Relaxed structures from a DFT study of interstitial Ti in Si2ON2 (Cmc21)

They can include metastable forms and reference structures, such as a clean host or a free molecule. Learned potentials proposed many of the starting structures, and made any amorphous part.

A periodic cell (N32O16Si32Ti, charge -1, net moment 3 μB), relaxed in DD-RSH-CAM:
81
Lattice="8.8846 -5.5009 0 -8.8846 -5.5009 0 0 -5.5009 -9.712" pbc="T T T"
O -4.448 -12.698 -9.528
O 4.446 -12.7 -9.531
O -0.008 -9.958 -9.516
O -0.008 -15.279 -9.339
N -2.482 -14.463 -8.966
N 2.465 -14.438 -8.959
N -1.985 -11.703 -8.956
N 1.989 -11.679 -8.957
N 6.858 -11.671 -8.918
N -6.86 -11.647 -8.915
N -2.457 -8.94 -8.944
N 2.438 -8.916 -8.943
Si -1.585 -11.847 -7.295
Si 1.586 -11.826 -7.297
Si -6.009 -9.075 -7.308
Si -2.854 -9.092 -7.29
Si 2.845 -9.07 -7.291
Si 6 -9.092 -7.312
Si -1.589 -6.332 -7.289
Si 1.58 -6.314 -7.286
O 0.002 -12.131 -7.06
O -4.435 -9.342 -7.085
O 4.422 -9.334 -7.089
O -0.003 -6.55 -7.077
N -2.47 -13.109 -6.531
N 2.479 -13.084 -6.534
N -1.982 -10.356 -6.532
N 6.86 -10.353 -6.513
N -6.885 -10.328 -6.51
N 1.967 -10.329 -6.54
N -2.441 -7.608 -6.511
N 2.444 -7.582 -6.51
Si -1.564 -10.224 -4.858
Si 1.569 -10.199 -4.862
Si -2.851 -7.481 -4.853
Si 2.856 -7.452 -4.852
Si -6.01 -7.398 -4.863
Si 6.014 -7.424 -4.859
Si -1.617 -4.714 -4.868
Si 1.586 -4.696 -4.866
O 0 -9.854 -4.715
O -4.428 -7.206 -4.655
O 4.434 -7.173 -4.658
O -0.017 -4.354 -4.718
Ti 0.051 -13.03 -4.158
N -1.889 -11.74 -4.138
N 1.924 -11.699 -4.146
N -2.468 -8.973 -4.095
N -6.517 -8.882 -4.083
N 2.461 -8.941 -4.093
N 6.447 -8.928 -4.087
N -1.971 -6.203 -4.093
N 1.969 -6.176 -4.09
Si -2.853 -9.139 -2.424
Si 2.833 -9.121 -2.419
Si -1.59 -6.343 -2.419
Si 1.58 -6.324 -2.418
Si -2.862 -3.548 -2.409
Si 2.834 -3.522 -2.41
O -4.462 -9.319 -2.27
Si 7.691 -6.425 -2.272
O 4.434 -9.326 -2.241
O -0.004 -6.57 -2.237
Si -7.707 -6.397 -2.249
N -1.914 -10.357 -1.684
N 1.886 -10.332 -1.674
N -2.459 -7.615 -1.673
N 2.453 -7.592 -1.671
N 6.47 -7.588 -1.651
N -2.008 -4.852 -1.664
N 1.986 -4.829 -1.664
N -6.477 -7.561 -1.644
O -0.018 -0.951 -1.024
Si -2.872 -7.471 -0.012
Si 2.868 -7.452 -0.012
Si -7.369 -4.69 -0.005
Si -1.587 -4.699 -0.007
Si 1.574 -4.68 -0.004
Si 7.361 -4.717 -0.017
Si -2.85 -1.937 -0.013
Si 2.846 -1.918 -0.008

A periodic cell (N32O16Si32Ti, charge -3, net moment 1 μB), relaxed in DD-RSH-CAM:
81
Lattice="8.8846 -5.5009 0 -8.8846 -5.5009 0 0 -5.5009 -9.712" pbc="T T T"
Si 2.807 -12.926 -9.709
Si -1.578 -10.168 -9.711
Si 7.299 -10.248 -9.706
Si -2.912 -7.468 -9.701
O -0.01 -15.58 -9.584
O 4.397 -12.618 -9.589
O -4.385 -12.875 -9.528
O -0.004 -9.844 -9.533
N -1.875 -11.718 -8.989
N 1.986 -11.601 -8.974
N -2.58 -8.984 -9.025
N -2.394 -14.452 -8.933
N 2.173 -14.287 -8.916
N 6.859 -11.71 -8.925
N -6.831 -11.629 -8.949
Si -4.326 -10.11 -8.894
N 2.434 -8.875 -8.94
Si -1.541 -11.823 -7.282
Si 1.583 -11.793 -7.312
Si 6.046 -9.071 -7.28
Si 2.861 -9.038 -7.29
Si -1.579 -6.331 -7.258
Si 1.604 -6.254 -7.292
Si -5.846 -9.028 -7.242
O 0.032 -12.15 -7.149
O 4.451 -9.319 -7.113
O 0.025 -6.562 -7.147
Ti -3.3 -9.246 -6.978
N 2.499 -12.975 -6.583
N -2.435 -13.091 -6.524
N -6.916 -10.283 -6.527
N 1.96 -10.281 -6.541
N 6.957 -10.292 -6.519
N 2.483 -7.538 -6.527
N -1.823 -10.429 -6.429
N -2.447 -7.457 -6.43
O -4.817 -8.938 -5.811
Si -5.751 -7.611 -4.983
Si 2.894 -7.419 -4.87
Si 6.063 -7.422 -4.863
Si -1.526 -4.676 -4.857
Si 1.621 -4.647 -4.867
Si -1.476 -10.209 -4.826
Si 1.66 -10.242 -4.848
Si -2.793 -7.398 -4.816
O 4.479 -7.178 -4.672
O 0.04 -4.422 -4.648
O 0.093 -9.978 -4.541
O -4.324 -7.027 -4.409
N -1.961 -11.684 -4.054
N 2.111 -11.72 -4.133
N -2.346 -8.917 -4.063
N 2.491 -8.911 -4.12
N 6.492 -8.909 -4.095
N 2.029 -6.154 -4.093
N -1.881 -6.15 -4.055
N -6.508 -8.877 -4.022
Si 2.896 -9.056 -2.455
Si -7.246 -6.312 -2.501
O 4.48 -9.294 -2.375
Si -2.828 -9.071 -2.441
Si -1.517 -6.307 -2.413
Si 1.63 -6.289 -2.434
Si 7.341 -6.335 -2.415
Si -2.822 -3.564 -2.439
Si 2.877 -3.525 -2.431
O 0.045 -12.079 -2.261
O -4.418 -9.299 -2.264
O 0.06 -6.556 -2.195
N -2.001 -10.356 -1.65
N 1.99 -10.304 -1.708
N -2.39 -7.591 -1.661
N 2.489 -7.561 -1.691
N 6.449 -7.579 -1.656
N -1.939 -4.823 -1.676
N 2.015 -4.796 -1.656
N -6.395 -7.546 -1.645
Si -2.79 -7.466 -0.003
Si -7.29 -4.642 -0.028
Si 1.573 -4.632 -0.008
Si 2.903 -1.904 0

A periodic cell (N32O16Si32Ti, charge -4), relaxed in DD-RSH-CAM:
81
Lattice="8.8846 -5.5009 0 -8.8846 -5.5009 0 0 -5.5009 -9.712" pbc="T T T"
Si 2.8 -12.93 -9.678
Si -2.9 -12.577 -9.678
Si 7.268 -10.152 -9.686
Si -7.285 -10.13 -9.692
Si 1.526 -10.147 -9.685
Si 2.828 -7.434 -9.68
O -0.019 -15.527 -9.567
O 4.386 -12.617 -9.587
O -0.022 -9.758 -9.571
O -4.492 -13.053 -9.462
Si -4.136 -10.417 -9.249
N -2.656 -9.062 -9.132
N -2.424 -14.352 -8.96
N -1.439 -11.825 -8.952
N 6.85 -11.699 -8.952
N 2.215 -14.289 -8.87
N -6.938 -11.667 -8.941
N 1.965 -11.616 -8.917
N 2.356 -8.897 -8.892
Si -1.368 -11.849 -7.254
Si -5.731 -9.088 -7.254
Si 2.868 -9.033 -7.274
Si 6.053 -9.016 -7.335
Si -1.633 -6.33 -7.279
Si 1.545 -6.264 -7.28
Si 1.675 -11.843 -7.23
Ti -3.326 -9.312 -7.091
O 4.455 -9.266 -7.087
O -0.031 -6.574 -7.088
O 0.166 -12.214 -6.858
N -6.923 -10.286 -6.554
N -2.38 -13.069 -6.528
N 2.633 -13.024 -6.5
N -1.764 -10.427 -6.464
N 2.023 -10.303 -6.488
N 6.918 -10.288 -6.55
N -2.519 -7.507 -6.499
N 2.446 -7.54 -6.509
O -4.634 -9.404 -5.887
Si -2.836 -7.427 -4.861
Si 2.908 -7.401 -4.867
Si 6.087 -7.408 -4.884
Si -1.537 -4.67 -4.898
Si 1.633 -4.64 -4.895
Si -1.499 -10.186 -4.843
Si 1.633 -10.177 -4.827
Si -5.918 -7.448 -4.844
O 4.495 -7.186 -4.702
O 0.042 -4.444 -4.682
O 0.073 -9.924 -4.537
O -4.384 -7.116 -4.462
N -1.971 -11.655 -4.055
N 2.057 -11.659 -4.07
N -2.357 -8.892 -4.056
N 2.485 -8.88 -4.089
N 6.514 -8.891 -4.116
N -1.932 -6.151 -4.124
N 2.069 -6.122 -4.086
N -6.501 -8.861 -4.032
Si -1.532 -6.299 -2.472
Si -2.785 -3.55 -2.455
O 4.502 -9.28 -2.418
Si -2.845 -8.99 -2.404
Si 2.911 -9.047 -2.423
Si -7.299 -6.279 -2.426
Si 1.625 -6.293 -2.436
Si 7.297 -6.278 -2.403
Si 2.857 -3.529 -2.409
O -4.44 -9.276 -2.271
O 0.053 -6.598 -2.296
O 0.002 -12.041 -2.238
N -1.829 -4.783 -1.754
N 1.967 -10.277 -1.683
N 2.481 -7.555 -1.665
N -2.459 -7.489 -1.664
N 6.422 -7.546 -1.675
N -2.015 -10.296 -1.645
N -6.453 -7.551 -1.632
N 2.001 -4.809 -1.632
Si -1.575 -4.767 -0.013
Si -2.929 -1.979 -0.004

A periodic cell (N32O16Si32Ti), relaxed in DD-RSH-CAM:
81
Lattice="8.8846 -5.5009 0 -8.8846 -5.5009 0 0 -5.5009 -9.712" pbc="T T T"
Si -2.844 -12.964 -9.7
Si 2.846 -12.964 -9.7
Si -7.365 -10.253 -9.661
Si 7.368 -10.253 -9.661
Si -1.58 -10.222 -9.695
Si 1.582 -10.222 -9.695
Si -2.888 -7.49 -9.693
Si 2.89 -7.49 -9.693
O -4.423 -12.754 -9.5
O 4.425 -12.753 -9.503
O 0.001 -9.986 -9.496
N -2.432 -14.423 -8.869
N 2.435 -14.423 -8.869
N -6.836 -11.735 -8.916
N -2.026 -11.684 -8.906
N 2.028 -11.684 -8.906
N 6.837 -11.735 -8.916
N -2.449 -8.967 -8.917
N 2.451 -8.967 -8.917
Ti 0.002 -14.318 -8.565
Si -1.598 -11.865 -7.267
Si 1.6 -11.864 -7.267
Si -2.828 -9.11 -7.256
Si 2.831 -9.11 -7.256
Si -1.583 -6.357 -7.28
Si 1.585 -6.357 -7.28
O 0.001 -12.306 -7.181
Si -5.969 -9.097 -7.242
Si 5.971 -9.097 -7.242
O 0.001 -6.603 -7.093
O -4.405 -9.394 -7.032
O 4.407 -9.394 -7.033
N -2.477 -13.109 -6.476
N 2.48 -13.109 -6.476
N -1.923 -10.369 -6.489
N 1.926 -10.369 -6.489
N -6.93 -10.336 -6.517
N 6.932 -10.337 -6.516
N -2.444 -7.617 -6.485
N 2.446 -7.617 -6.485
Si -1.57 -10.227 -4.81
Si 1.573 -10.227 -4.811
Si -6.01 -7.469 -4.812
Si -2.859 -7.476 -4.827
Si 2.862 -7.476 -4.827
Si 6.013 -7.469 -4.812
Si -1.577 -4.717 -4.834
Si 1.579 -4.717 -4.835
O 0.001 -4.444 -4.656
O 0.002 -9.98 -4.596
O -4.435 -7.218 -4.625
O 4.438 -7.218 -4.625
N -1.985 -11.716 -4.053
N 1.988 -11.716 -4.052
N -6.418 -8.966 -4.066
N -2.45 -8.966 -4.06
N 2.452 -8.966 -4.061
N 6.421 -8.966 -4.065
N -2.001 -6.199 -4.08
N 2.003 -6.199 -4.08
Si -2.844 -9.111 -2.39
Si 2.847 -9.11 -2.39
Si -7.306 -6.366 -2.388
Si 7.309 -6.365 -2.388
Si -1.582 -6.349 -2.418
Si 1.584 -6.349 -2.418
Si -2.882 -3.615 -2.404
Si 2.885 -3.615 -2.404
O 0.001 -6.513 -2.327
O 0.001 -12.147 -2.197
O -4.425 -9.381 -2.207
O 4.427 -9.38 -2.207
N -2.476 -7.599 -1.657
N 2.478 -7.599 -1.657
N -1.969 -10.377 -1.621
N 1.972 -10.377 -1.622
N -6.413 -7.628 -1.638
N 6.416 -7.628 -1.639
N -2.001 -4.868 -1.635
N 2.003 -4.868 -1.635
O 0.001 -8.208 -0.364

A periodic cell (N32O16Si32Ti, charge -2), relaxed in HSE06:
81
Lattice="8.8846 -5.5009 0 -8.8846 -5.5009 0 0 -5.5009 -9.712" pbc="T T T"
Si -7.292 -10.11 -9.71
Si -2.905 -7.46 -9.708
Si 2.905 -7.389 -9.706
O 4.411 -12.574 -9.552
O -0.011 -15.475 -9.528
O -4.382 -12.814 -9.47
O -0.008 -9.777 -9.487
N -2.434 -14.469 -8.954
N -1.83 -11.74 -9.001
N 6.914 -11.73 -8.955
N -6.863 -11.624 -8.959
N 1.974 -11.593 -8.964
N -2.628 -9.015 -9.04
N 2.259 -14.276 -8.906
Si -4.246 -10.088 -8.936
N 2.456 -8.87 -8.944
Si -1.49 -11.862 -7.289
Si 1.624 -11.825 -7.291
Si 6.04 -9.088 -7.291
Si 2.868 -9.04 -7.287
Si -1.583 -6.351 -7.274
Si 1.583 -6.267 -7.297
Si -5.8 -9.061 -7.232
O 0.079 -12.265 -7.098
O 4.449 -9.382 -7.071
O 0.015 -6.65 -7.1
Ti -3.266 -9.277 -6.973
N -6.968 -10.264 -6.567
N -2.455 -13.09 -6.546
N 2.608 -12.988 -6.537
N -1.759 -10.438 -6.458
N 1.934 -10.279 -6.535
N 6.982 -10.302 -6.545
N -2.519 -7.475 -6.487
N 2.519 -7.521 -6.538
O -4.704 -9.347 -5.901
Si -5.92 -7.415 -4.864
Si 2.914 -7.376 -4.874
Si 6.071 -7.421 -4.874
Si -1.535 -4.68 -4.874
Si 1.612 -4.618 -4.89
Si -1.474 -10.208 -4.828
Si 1.628 -10.154 -4.849
Si -2.838 -7.407 -4.848
O 4.496 -7.101 -4.641
O 0.029 -4.371 -4.62
O 0.075 -9.857 -4.501
O -4.386 -7.057 -4.445
N -1.903 -11.706 -4.072
N 2.031 -11.645 -4.098
N -2.409 -8.934 -4.105
N 2.518 -8.876 -4.122
N 6.451 -8.926 -4.118
N -6.484 -8.84 -4.055
N -1.902 -6.17 -4.09
N 2.022 -6.119 -4.108
Si -2.846 -9.088 -2.459
Si -2.827 -3.583 -2.453
Si 2.894 -9.034 -2.449
Si -7.269 -6.281 -2.438
Si -1.53 -6.332 -2.437
Si 1.615 -6.276 -2.446
Si 7.338 -6.348 -2.412
Si 2.869 -3.52 -2.436
O 4.472 -9.357 -2.329
O 0.041 -12.123 -2.186
O -4.435 -9.367 -2.244
O 0.049 -6.627 -2.205
N -1.977 -10.352 -1.671
N 1.966 -10.265 -1.686
N -2.434 -7.596 -1.685
N 6.424 -7.591 -1.67
N -6.355 -7.518 -1.658
N 2.517 -7.527 -1.697
N -1.913 -4.831 -1.696
N 1.96 -4.769 -1.669
Si -2.791 -7.471 -0.012
Si 2.819 -7.39 -0.001
Si -1.561 -4.683 -0.012
Si 7.305 -4.738 -0.005
Si 1.568 -4.613 -0.001

A periodic cell (N32O16Si32Ti, charge -2), relaxed in DD-RSH-CAM:
81
Lattice="8.8846 -5.5009 0 -8.8846 -5.5009 0 0 -5.5009 -9.712" pbc="T T T"
Si 2.818 -12.905 -9.708
Si 7.302 -10.244 -9.71
Si -7.293 -10.124 -9.71
Si 1.574 -10.126 -9.709
Si -2.902 -7.462 -9.711
Si 2.904 -7.401 -9.705
O -0.009 -15.539 -9.562
O 4.41 -12.635 -9.592
O -4.384 -12.856 -9.509
O -0.006 -9.845 -9.518
N -1.865 -11.732 -8.988
N 2.009 -11.593 -8.95
N -2.609 -9.005 -9.032
N -2.406 -14.462 -8.938
N 2.245 -14.288 -8.904
N 6.878 -11.72 -8.936
N -6.839 -11.625 -8.95
Si -4.233 -10.073 -8.946
N 2.433 -8.869 -8.931
Si -1.498 -11.849 -7.284
Si 1.63 -11.813 -7.286
Si 6.046 -9.078 -7.283
Si 2.868 -9.03 -7.282
Si -1.583 -6.338 -7.266
Si 1.586 -6.257 -7.295
Si -5.801 -9.056 -7.225
O 0.077 -12.183 -7.129
O 4.452 -9.316 -7.107
O 0.015 -6.585 -7.138
Ti -3.273 -9.272 -6.97
N -6.943 -10.267 -6.56
N -2.416 -13.1 -6.53
N 2.575 -12.999 -6.527
N 1.975 -10.286 -6.521
N 6.948 -10.308 -6.524
N -2.476 -7.485 -6.469
N 2.484 -7.527 -6.526
N -1.811 -10.447 -6.445
O -4.706 -9.304 -5.923
Si -5.921 -7.432 -4.863
Si 2.908 -7.386 -4.872
Si 6.075 -7.426 -4.869
Si -1.535 -4.685 -4.864
Si 1.62 -4.632 -4.889
Si -1.491 -10.215 -4.831
Si 1.629 -10.166 -4.846
Si -2.83 -7.416 -4.84
O 4.493 -7.17 -4.682
O 0.035 -4.435 -4.652
O 0.068 -9.927 -4.546
O -4.384 -7.098 -4.479
N -1.94 -11.694 -4.057
N 2.057 -11.646 -4.091
N -2.381 -8.928 -4.084
N 2.486 -8.874 -4.108
N 6.483 -8.917 -4.1
N -1.929 -6.164 -4.077
N 2.049 -6.118 -4.095
N -6.501 -8.846 -4.047
Si -2.844 -9.079 -2.449
Si 2.89 -9.027 -2.443
Si -7.265 -6.275 -2.439
Si -1.534 -6.319 -2.435
Si 1.619 -6.271 -2.443
Si 7.337 -6.335 -2.412
Si -2.824 -3.568 -2.444
Si 2.87 -3.518 -2.433
O -4.432 -9.304 -2.264
O 4.473 -9.28 -2.349
O 0.041 -12.061 -2.226
O 0.047 -6.558 -2.236
N -2.003 -10.354 -1.656
N 1.994 -10.274 -1.677
N -2.404 -7.598 -1.671
N 6.46 -7.589 -1.657
N 2.478 -7.536 -1.68
N -1.94 -4.834 -1.684
N 1.993 -4.778 -1.655
N -6.387 -7.528 -1.649
Si -2.792 -7.477 -0.007
Si -1.567 -4.689 -0.011
